Relaxed structures: CaF2

Films of CaF2 with (111) faces were cut to different thicknesses. Each has the bulk's composition, and bare surfaces. The in-plane lattice was held at the bulk's, and all atoms relaxed.

The (111) surface of CaF2 (Fm-3m), 6.4 Å film, relaxed in PBE (VASP):
6
Lattice="3.9003 0 0 -1.9502 3.3778 0 0 0 17.7769" pbc="T T F"
F 0 0 6.493
Ca 1.95 1.126 7.306
F 0 2.252 8.115
F 1.95 1.126 9.662
Ca 0 2.252 10.471
F 0 0 11.284

The (111) surface of CaF2 (Fm-3m), 9.6 Å film, relaxed in PBE (VASP):
9
Lattice="3.9003 0 0 -1.9502 3.3778 0 0 0 20.9615" pbc="T T F"
F 0 0 6.486
Ca 1.95 1.126 7.3
F 0 2.252 8.104
F 1.95 1.126 9.676
Ca 0 2.252 10.481
F 0 0 11.285
F 0 2.252 12.858
Ca 0 0 13.661
F 1.95 1.126 14.476

The (111) surface of CaF2 (Fm-3m), 12.7 Å film, relaxed in PBE (VASP):
12
Lattice="3.9003 0 0 -1.9502 3.3778 0 0 0 24.1461" pbc="T T F"
F 0 0 6.48
Ca 1.95 1.126 7.295
F 0 2.252 8.098
F 1.95 1.126 9.669
Ca 0 2.252 10.475
F 0 0 11.275
F 0 2.252 12.871
Ca 0 0 13.672
F 1.95 1.126 14.477
F 0 0 16.048
Ca 1.95 1.126 16.852
F 0 2.252 17.666

The (111) surface of CaF2 (Fm-3m), 15.9 Å film, relaxed in PBE (VASP):
15
Lattice="3.9003 0 0 -1.9502 3.3778 0 0 0 27.3307" pbc="T T F"
F 0 0 6.48
Ca 1.95 1.126 7.293
F 0 2.252 8.097
F 1.95 1.126 9.667
Ca 0 2.252 10.472
F 0 0 11.271
F 0 2.252 12.867
Ca 0 0 13.665
F 1.95 1.126 14.464
F 0 0 16.06
Ca 1.95 1.126 16.859
F 0 2.252 17.664
F 1.95 1.126 19.234
Ca 0 2.252 20.037
F 0 0 20.851
